Relaxed structures: Ge7Si9

The amount of P in Ge7Si9 was varied, by putting it in place of one Si atom (site 7 of 9) in cells of 48, 32 and 16 atoms. In each cell the atoms and the lattice relaxed.

P substituting for Si (site 7 of 9) in Ge7Si9 (Cm), 3.7% P, relaxed in r2SCAN (doubtful: the k-mesh, or the interpolation on it, may be too coarse):
48
Lattice="6.4843 -5.9051 -0.0195 -6.4843 -5.9051 0.0195 2.3978 0 -13.2546" pbc="T T T"
Ge 4.783 -7.876 -12.814
Ge -1.713 -5.905 -12.786
Ge 4.783 -3.934 -12.814
Si 0.654 -5.905 -12.37
Si 0.651 -9.837 -12.338
Si 0.651 -1.974 -12.338
Si 1.243 -7.858 -11.17
Si 7.705 -5.905 -11.165
Si 1.243 -3.952 -11.17
Si 3.565 -7.884 -10.763
Si 3.565 -3.926 -10.763
Si -2.942 -5.905 -10.726
Ge -2.318 -7.869 -9.511
Ge 4.149 -5.905 -9.528
Ge -2.318 -3.942 -9.511
Si 0.052 -7.86 -9.144
P 6.541 -5.905 -9.142
Si 0.052 -3.951 -9.144
Ge 0.629 -9.818 -7.882
Ge 0.633 -5.905 -7.872
Ge 0.629 -1.993 -7.882
Si 2.992 -9.858 -7.454
Si 2.992 -1.952 -7.454
Si 2.99 -5.905 -7.43
Ge 3.544 -7.883 -6.208
Ge -2.919 -5.905 -6.182
Ge 3.544 -3.927 -6.208
Si -0.566 -9.852 -5.787
Si -0.546 -5.905 -5.776
Si -0.566 -1.958 -5.787
Si 0.024 -7.883 -4.604
Si 6.503 -5.905 -4.614
Si 0.024 -3.928 -4.604
Si 2.328 -7.878 -4.139
Si -4.154 -5.905 -4.121
Si 2.328 -3.933 -4.139
Si 2.908 -5.905 -2.969
Si -3.574 -7.872 -2.945
Si -3.574 -3.939 -2.945
Ge -1.213 -7.883 -2.531
Ge 5.268 -5.905 -2.549
Ge -1.213 -3.927 -2.531
Ge -0.622 -9.852 -1.209
Ge -0.619 -5.905 -1.235
Ge -0.622 -1.958 -1.209
Ge 1.789 -9.845 -0.856
Ge 1.791 -5.905 -0.858
Ge 1.789 -1.965 -0.856

P substituting for Si (site 7 of 9) in Ge7Si9 (Cm), 3.7% P, relaxed in PBEsol (doubtful: the k-mesh, or the interpolation on it, may be too coarse):
48
Lattice="6.4751 -5.8954 -0.0109 -6.4751 -5.8954 0.0109 2.377 0 -13.241" pbc="T T T"
Ge 4.76 -7.864 -12.798
Ge -1.732 -5.895 -12.775
Ge 4.76 -3.926 -12.798
Si 0.633 -5.895 -12.357
Si 0.633 -9.819 -12.322
Si 0.633 -1.972 -12.322
Si 1.227 -7.843 -11.158
Si 1.227 -3.947 -11.158
Si 7.673 -5.895 -11.141
Si 3.544 -7.872 -10.749
Si -2.96 -5.895 -10.718
Si 3.544 -3.919 -10.749
Ge -2.329 -7.856 -9.508
Ge 4.135 -5.895 -9.519
Ge -2.329 -3.935 -9.508
Si 0.038 -7.847 -9.137
P 6.516 -5.895 -9.124
Si 0.038 -3.943 -9.137
Ge 0.618 -9.805 -7.875
Ge 0.626 -5.895 -7.866
Ge 0.618 -1.985 -7.875
Si 2.979 -9.844 -7.442
Si 2.981 -5.895 -7.419
Si 2.979 -1.947 -7.442
Ge 3.532 -7.871 -6.198
Ge -2.915 -5.895 -6.18
Ge 3.532 -3.919 -6.198
Si -0.572 -9.837 -5.78
Si -0.545 -5.895 -5.769
Si -0.572 -1.954 -5.78
Si 0.022 -7.871 -4.603
Si 6.491 -5.895 -4.605
Si 0.022 -3.919 -4.603
Si 2.32 -7.865 -4.131
Si -4.153 -5.895 -4.125
Si 2.32 -3.926 -4.131
Si -3.573 -7.858 -2.952
Si 2.899 -5.895 -2.966
Si -3.573 -3.933 -2.952
Ge -1.215 -7.872 -2.535
Ge 5.255 -5.895 -2.544
Ge -1.215 -3.919 -2.535
Ge -0.625 -9.837 -1.208
Ge -0.623 -5.895 -1.235
Ge -0.625 -1.954 -1.208
Ge 1.785 -9.83 -0.856
Ge 1.787 -5.895 -0.856
Ge 1.785 -1.961 -0.856

P substituting for Si (site 7 of 9) in Ge7Si9 (Cm), 3.7% P, relaxed in HSE06:
48
Lattice="6.4833 -5.8779 -0.002 -6.4833 -5.8779 0.002 2.3615 0 -13.3246" pbc="T T T"
Ge 4.749 -7.841 -12.876
Ge -1.751 -5.878 -12.86
Ge 4.749 -3.915 -12.876
Si 0.615 -9.79 -12.406
Si 0.615 -5.878 -12.434
Si 0.615 -1.965 -12.406
Si 1.212 -7.823 -11.228
Si 7.667 -5.878 -11.206
Si 1.212 -3.933 -11.228
Si 3.536 -7.847 -10.82
Si -2.977 -5.878 -10.795
Si 3.536 -3.909 -10.82
Ge -2.342 -7.834 -9.574
Ge 4.13 -5.878 -9.577
Ge -2.342 -3.922 -9.574
Si 0.029 -7.829 -9.201
P 6.515 -5.878 -9.181
Si 0.029 -3.927 -9.201
Ge 0.607 -9.776 -7.92
Ge 0.617 -5.878 -7.918
Ge 0.607 -1.98 -7.92
Si 2.973 -9.812 -7.493
Si 2.977 -5.878 -7.47
Si 2.973 -1.944 -7.493
Ge 3.528 -7.846 -6.231
Ge -2.929 -5.878 -6.225
Ge 3.528 -3.909 -6.231
Si -0.582 -9.807 -5.818
Si -0.556 -5.878 -5.813
Si -0.582 -1.949 -5.818
Si 0.012 -7.845 -4.626
Si 6.489 -5.878 -4.617
Si 0.012 -3.91 -4.626
Si 2.316 -7.841 -4.158
Si -4.165 -5.878 -4.162
Si 2.316 -3.915 -4.158
Si -3.582 -7.835 -2.973
Si 2.899 -5.878 -2.978
Si -3.582 -3.921 -2.973
Ge -1.222 -7.846 -2.551
Ge -1.222 -3.91 -2.551
Ge 5.257 -5.878 -2.549
Ge -0.627 -9.805 -1.214
Ge -0.629 -5.878 -1.236
Ge -0.627 -1.95 -1.214
Ge 1.786 -9.801 -0.861
Ge 1.786 -5.878 -0.86
Ge 1.786 -1.955 -0.861

P substituting for Si (site 7 of 9) in Ge7Si9 (Cm), 5.56% P, relaxed in r2SCAN:
32
Lattice="6.4652 1.9724 -0.0038 0.0083 7.862 -0.005 4.1056 -1.9696 13.2927" pbc="T T T"
Ge 2.367 3.935 0.448
Ge 2.386 7.869 0.434
Si 4.72 3.938 0.918
Si 4.728 7.863 0.901
Si 5.318 1.962 2.083
Si 5.297 5.908 2.117
Si 1.173 0.008 2.495
Si 1.164 3.925 2.517
Ge 1.773 1.962 3.735
Ge 1.776 5.902 3.726
Si 4.134 1.965 4.103
P 4.154 5.898 4.141
Ge 4.71 3.89 5.388
Ge 4.729 7.902 5.375
Si 7.07 3.942 5.811
Si 7.091 7.862 5.823
Ge 7.631 1.977 7.06
Ge 7.64 5.898 7.069
Si 3.54 -0.014 7.485
Si 3.537 3.937 7.492
Si 4.127 1.96 8.66
Si 4.117 5.894 8.691
Si 6.428 1.967 9.135
Si 6.425 5.898 9.141
Si 7 0.003 10.323
Si 7.01 3.932 10.317
Ge 9.365 3.93 10.734
Ge 9.359 7.863 10.765
Ge 9.939 1.979 12.078
Ge 9.955 5.884 12.067
Ge 5.883 0.003 12.433
Ge 5.897 3.93 12.429

P substituting for Si (site 7 of 9) in Ge7Si9 (Cm), 5.56% P, relaxed in PBEsol:
32
Lattice="6.4554 1.9709 -0.0057 0.0085 7.8552 -0.0025 4.0941 -1.9635 13.2707" pbc="T T T"
Ge 2.365 3.932 0.448
Ge 2.384 7.863 0.433
Si 4.714 3.935 0.923
Si 4.723 7.855 0.904
Si 5.314 1.958 2.078
Si 5.289 5.904 2.118
Si 1.173 0.008 2.491
Si 1.162 3.923 2.514
Ge 1.769 1.962 3.729
Ge 1.776 5.898 3.722
Si 4.128 1.965 4.092
P 4.148 5.893 4.136
Ge 4.701 3.895 5.38
Ge 4.721 7.89 5.368
Si 7.059 3.945 5.801
Si 7.082 7.855 5.815
Ge 7.612 1.979 7.046
Ge 7.627 5.895 7.062
Si 3.53 -0.013 7.472
Si 3.53 3.938 7.484
Si 4.118 1.96 8.639
Si 4.105 5.893 8.681
Si 6.412 1.968 9.119
Si 6.408 5.898 9.127
Si 6.983 0.007 10.301
Si 6.992 3.932 10.294
Ge 9.345 3.93 10.708
Ge 9.338 7.86 10.75
Ge 9.934 5.879 12.048
Ge 9.914 1.984 12.058
Ge 5.869 0.009 12.41
Ge 5.886 3.931 12.407

P substituting for Si (site 7 of 9) in Ge7Si9 (Cm), 5.56% P, relaxed in HSE06:
32
Lattice="6.4709 1.9616 -0.0004 -0.0015 7.8512 -0.0002 4.1177 -1.9639 13.3119" pbc="T T T"
Ge 2.38 7.852 0.443
Ge 2.368 3.923 0.457
Si 4.726 3.929 0.925
Si 4.726 7.847 0.91
Si 5.325 1.954 2.09
Si 5.303 5.898 2.125
Si 1.173 0.008 2.5
Si 1.161 3.917 2.524
Ge 1.773 1.958 3.745
Ge 1.774 5.892 3.74
Si 4.138 1.96 4.106
P 4.156 5.892 4.144
Ge 4.715 3.891 5.399
Ge 4.73 7.884 5.389
Si 7.078 3.933 5.827
Si 7.093 7.84 5.841
Ge 7.637 1.966 7.077
Ge 7.646 5.882 7.093
Si 3.546 -0.014 7.494
Si 3.541 3.936 7.506
Si 4.132 1.959 8.671
Si 4.119 5.89 8.709
Si 6.431 1.96 9.151
Si 6.426 5.887 9.161
Si 7.01 0 10.339
Si 7.013 3.922 10.335
Ge 9.372 3.921 10.748
Ge 9.362 7.851 10.784
Ge 9.954 1.975 12.099
Ge 9.963 5.872 12.091
Ge 5.896 0 12.452
Ge 5.904 3.922 12.452

P substituting for Si (site 7 of 9) in Ge7Si9 (Cm), 11.1% P, relaxed in r2SCAN:
16
Lattice="0 -3.9404 0 -6.4392 1.9702 0.0011 2.3439 0 -13.2655" pbc="T T T"
Ge -1.735 -1.97 -12.825
Si 0.609 -1.97 -12.331
Si 1.199 0 -11.156
Si -2.916 -1.97 -10.758
Ge -2.322 0 -9.536
P 0.048 0 -9.151
Ge 0.603 -1.97 -7.909
Si -3.474 0 -7.449
Ge -2.945 -1.97 -6.204
Si -0.579 -1.97 -5.794
Si 0 0 -4.617
Si -4.144 -1.97 -4.134
Si -3.565 0 -2.969
Ge -1.217 0 -2.534
Ge -0.632 -1.97 -1.208
Ge -4.667 0 -0.855

P substituting for Si (site 7 of 9) in Ge7Si9 (Cm), 11.1% P, relaxed in PBEsol:
16
Lattice="0 -3.9414 0 -6.4288 1.9707 0.0056 2.3492 0 -13.2334" pbc="T T T"
Ge -1.72 -1.971 -12.795
Si 0.618 -1.971 -12.29
Si 1.207 0 -11.124
Si -2.9 -1.971 -10.729
Ge -2.307 0 -9.513
P 0.055 0 -9.127
Ge 0.607 -1.971 -7.891
Si -3.46 0 -7.428
Ge -2.939 -1.971 -6.185
Si -0.577 -1.971 -5.778
Si 0.001 0 -4.608
Si -4.139 -1.971 -4.12
Si -3.561 0 -2.966
Ge -1.216 0 -2.527
Ge -0.634 -1.971 -1.202
Ge -4.657 0 -0.853
